Computed properties of NbWSe4 (Pmn21)

The starting structure is that of WTe2 (Pmn2_1), with half of the W replaced by Nb and Te replaced by Se in one ordered arrangement.

We optimised the atoms and lattice with plane-wave PBE+D3(BJ) in VASP, keeping the symmetry.

Computing times, on virtual CPUs of a shared server
Method | k-points | One run
PBE+D3(BJ) (VASP) | 10×6×3 | 4.2 min on 2 CPUs
One run is the wall time to compute the 12-atom cell from scratch, at fixed geometry with those k-points, plus any analysis of its bands, orbitals and charges, which differs between methods.

The density of states is a broadened average over interpolated bands, and can be 20% or more from the value at the Fermi level itself.

Formation energy (eV/atom): PBE+D3(BJ) gives −0.600
Volume per atom (Å³): PBE+D3(BJ) gives 20.50
Density of states within 0.4 eV of E_F (states/eV per atom): PBE+D3(BJ) gives 0.41

It has no band gap in PBE+D3(BJ), and the states at the Fermi level are mainly Se p, W d and Nb d.

Orthorhombic, Pmn21 (No. 31), with a = 3.309 Å, b = 6.090 Å, c = 12.208 Å
Se 2a (0, 0.214, 0.3927), 2a (0, 0.307, 0.8551), 2a (0, 0.857, 0.6613), 2a (0, 0.638, 0.1209)
Nb 2a (0, 0.022, 0.0127)
W 2a (0, 0.587, 0.5026)